Relaxed structures: CaO

In CaO, a fraction x of the Ca atoms was replaced by Cd. Every composition used one cell of 8 atoms with 4 of these sites, and the atoms and the lattice relaxed.

CaO (Fm-3m), relaxed in vdW-DF3-opt1 (Quantum ESPRESSO):
{"group": "Fm-3m", "cell": {"a": 4.765}, "sites": [["Ca", "4a", 0, 0, 0], ["O", "4b", 0, 0, 0.5]]}

CaO (Fm-3m), relaxed in r2SCAN+D3(BJ) (our DFT code):
{"group": "Fm-3m", "cell": {"a": 4.774}, "sites": [["Ca", "4a", 0, 0, 0], ["O", "4b", 0, 0, 0.5]]}

CaO (Fm-3m), relaxed in vdW-DF (SIESTA):
{"group": "Fm-3m", "cell": {"a": 4.888}, "sites": [["Ca", "4a", 0, 0, 0], ["O", "4b", 0, 0, 0.5]]}

Ca3CdO4 (Pm-3m), relaxed in r2SCAN (our DFT code):
{"group": "Pm-3m", "cell": {"a": 4.769}, "sites": [["Ca", "3c", 0, 0.5, 0.5], ["Cd", "1a", 0, 0, 0], ["O", "1b", 0.5, 0.5, 0.5], ["O", "3d", 0, 0, 0.5]]}

Ca3CdO4 (Pm-3m), relaxed in PBEsol (our DFT code):
{"group": "Pm-3m", "cell": {"a": 4.744}, "sites": [["Ca", "3c", 0, 0.5, 0.5], ["Cd", "1a", 0, 0, 0], ["O", "1b", 0.5, 0.5, 0.5], ["O", "3d", 0, 0, 0.5]]}

Ca3CdO4 (Pm-3m), relaxed in vdW-DF3-opt1 (Quantum ESPRESSO):
{"group": "Pm-3m", "cell": {"a": 4.746}, "sites": [["Ca", "3c", 0, 0.5, 0.5], ["Cd", "1a", 0, 0, 0], ["O", "1b", 0.5, 0.5, 0.5], ["O", "3d", 0, 0, 0.5]]}

Ca3CdO4 (Pm-3m), relaxed in r2SCAN+D3(BJ) (our DFT code):
{"group": "Pm-3m", "cell": {"a": 4.748}, "sites": [["Ca", "3c", 0, 0.5, 0.5], ["Cd", "1a", 0, 0, 0], ["O", "1b", 0.5, 0.5, 0.5], ["O", "3d", 0, 0, 0.5]]}

Ca3CdO4 (Pm-3m), relaxed in vdW-DF (SIESTA):
{"group": "Pm-3m", "cell": {"a": 4.877}, "sites": [["Ca", "3c", 0, 0.5, 0.5], ["Cd", "1a", 0, 0, 0], ["O", "1b", 0.5, 0.5, 0.5], ["O", "3d", 0, 0, 0.5]]}

CaCdO2 (P4/mmm), relaxed in r2SCAN (our DFT code):
{"group": "P4/mmm", "cell": {"a": 3.358, "c": 4.737}, "sites": [["Ca", "1d", 0.5, 0.5, 0.5], ["Cd", "1a", 0, 0, 0], ["O", "1b", 0, 0, 0.5], ["O", "1c", 0.5, 0.5, 0]]}

CaCdO2 (P4/mmm), relaxed in vdW-DF3-opt1 (Quantum ESPRESSO):
{"group": "P4/mmm", "cell": {"a": 3.346, "c": 4.721}, "sites": [["Ca", "1d", 0.5, 0.5, 0.5], ["Cd", "1a", 0, 0, 0], ["O", "1b", 0, 0, 0.5], ["O", "1c", 0.5, 0.5, 0]]}

CaCdO2 (P4/mmm), relaxed in r2SCAN+D3(BJ) (our DFT code):
{"group": "P4/mmm", "cell": {"a": 3.344, "c": 4.717}, "sites": [["Ca", "1d", 0.5, 0.5, 0.5], ["Cd", "1a", 0, 0, 0], ["O", "1b", 0, 0, 0.5], ["O", "1c", 0.5, 0.5, 0]]}

CaCdO2 (P4/mmm), relaxed in vdW-DF (SIESTA):
{"group": "P4/mmm", "cell": {"a": 3.442, "c": 4.857}, "sites": [["Ca", "1d", 0.5, 0.5, 0.5], ["Cd", "1a", 0, 0, 0], ["O", "1b", 0, 0, 0.5], ["O", "1c", 0.5, 0.5, 0]]}

CaCd3O4 (Pm-3m), relaxed in vdW-DF3-opt1 (Quantum ESPRESSO):
{"group": "Pm-3m", "cell": {"a": 4.714}, "sites": [["Ca", "1b", 0.5, 0.5, 0.5], ["Cd", "3d", 0, 0, 0.5], ["O", "1a", 0, 0, 0], ["O", "3c", 0, 0.5, 0.5]]}

CaCd3O4 (Pm-3m), relaxed in r2SCAN+D3(BJ) (our DFT code):
{"group": "Pm-3m", "cell": {"a": 4.705}, "sites": [["Ca", "1b", 0.5, 0.5, 0.5], ["Cd", "3d", 0, 0, 0.5], ["O", "1a", 0, 0, 0], ["O", "3c", 0, 0.5, 0.5]]}

CaCd3O4 (Pm-3m), relaxed in vdW-DF (SIESTA):
{"group": "Pm-3m", "cell": {"a": 4.853}, "sites": [["Ca", "1b", 0.5, 0.5, 0.5], ["Cd", "3d", 0, 0, 0.5], ["O", "1a", 0, 0, 0], ["O", "3c", 0, 0.5, 0.5]]}

CdO (Fm-3m), relaxed in vdW-DF3-opt1 (Quantum ESPRESSO):
{"group": "Fm-3m", "cell": {"a": 4.702}, "sites": [["Cd", "4a", 0, 0, 0], ["O", "4b", 0, 0, 0.5]]}

CdO (Fm-3m), relaxed in vdW-DF (SIESTA):
{"group": "Fm-3m", "cell": {"a": 4.842}, "sites": [["Cd", "4a", 0, 0, 0], ["O", "4b", 0, 0, 0.5]]}
